Relaxed structures: Rb2SeCl3I3

Hydrostatic pressure was applied to Rb2SeCl3I3. The atoms and the lattice relaxed at each pressure.

Rb2SeCl3I3 (R3m), at 2 GPa, relaxed in PBEsol (VASP):
{"group": "R3m", "cell": {"a": 7.428, "c": 17.492}, "sites": [["Cl", "9b", 0.1767, 0.3535, 0.5828], ["I", "9b", 0.1702, 0.3405, 0.0871], ["Rb", "3a", 0, 0, 0.2515], ["Rb", "3a", 0, 0, 0.7424], ["Se", "3a", 0, 0, 0.9965]]}

Rb2SeCl3I3 (R3m), at 4 GPa, relaxed in PBEsol (VASP):
{"group": "R3m", "cell": {"a": 7.251, "c": 17.144}, "sites": [["Cl", "9b", 0.1715, 0.343, 0.5819], ["I", "9b", 0.1711, 0.3421, 0.0883], ["Rb", "3a", 0, 0, 0.2522], ["Rb", "3a", 0, 0, 0.7414], ["Se", "3a", 0, 0, 0.9959]]}

Rb2SeCl3I3 (R3m), at 6 GPa, relaxed in PBEsol (VASP):
{"group": "R3m", "cell": {"a": 7.123, "c": 16.89}, "sites": [["Cl", "9b", 0.1675, 0.3351, 0.5813], ["I", "9b", 0.1714, 0.3428, 0.0888], ["Rb", "3a", 0, 0, 0.2526], ["Rb", "3a", 0, 0, 0.7423], ["Se", "3a", 0, 0, 0.9949]]}
